Crystal record: PbZnSe2 (I-42d)

PbZnSe2 was derived from CdZnSe2 (I-42d) by replacing Cd by Pb.

Method
PBEsol: plane-wave DFT (our DFT code), gave the structure
M06: hybrid DFT (VASP), at the PBEsol geometry
PET-OMAD-S: machine-learned potential, relaxed for itself

Computing times, on virtual CPUs of a shared AMD EPYC server
Method | k-points | One run
PBEsol (our DFT code) | 6×6×6 | 49 s on 1 CPU
SCAN+rVV10 (VASP) | 6×6×6 | not given
MS2 (VASP) | 6×6×6 | not given
M06 (VASP) | 4×4×4 | not given
PET-OMAD-S | n/a | 1.5 s on 1 CPU
One run is the wall time to compute the 8-atom cell from scratch, at fixed geometry with those k-points, plus any analysis of its bands, orbitals and charges, which differs between methods.

The cell's proportions changed by 67% as it relaxed. A machine-learned potential finds that this structure, once disturbed, distorts and gains at least 34 meV per atom. The M06 k-mesh misses a band edge, which was reached by a step of 0.26 eV along the PBEsol bands. Spin-orbit coupling is left out of the properties listed below, though the crystal holds Pb. M06 is a global hybrid meta-GGA of the Minnesota family, with many parameters that were fitted to molecules. M06 typically makes a semiconductor's gap 0.5 eV too wide.

Structure
The crystal is tetragonal (I-42d). Its primitive cell in POSCAR format:
PbZnSe2
1.0
-3.5123 3.5123 4.1453
3.5123 -3.5123 4.1453
3.5123 3.5123 -4.1453
Zn Se Pb
2 4 2
Direct
0.25 0.75 0.5
0.5 0.5 0
0.565 0.625 0.44
0.375 0.815 0.94
0.185 0.125 0.56
0.875 0.435 0.06
0.75 0.25 0.5
0 0 0

Zn has 4 Se at 2.44 Å; Pb has 4 Se at 2.98 Å.

Properties
Band gap (eV): PBEsol gives 0.77, M06 gives 2.03
Formation energy (eV/atom): PBEsol gives −0.441, PET-OMAD-S gives −0.447
Volume per atom (Å³): PBEsol gives 25.57, PET-OMAD-S gives 26.46
Harmonic-mean electron mass (m_e): PBEsol gives 0.325
Harmonic-mean hole mass (m_e): PBEsol gives 1.11
Highest TO phonon at Γ (cm⁻¹): PBEsol gives 226, PET-OMAD-S gives 224

In PBEsol the gap is indirect; the valence edge is mainly Se p. The hybrid HSE06 in our DFT code has no result, as it relaxes the crystal to another structure. The hybrid HSE06 in the program VASP has no result, as it relaxes the crystal to another structure.

Stability
At 0 K, PBEsol finds it unstable against strain.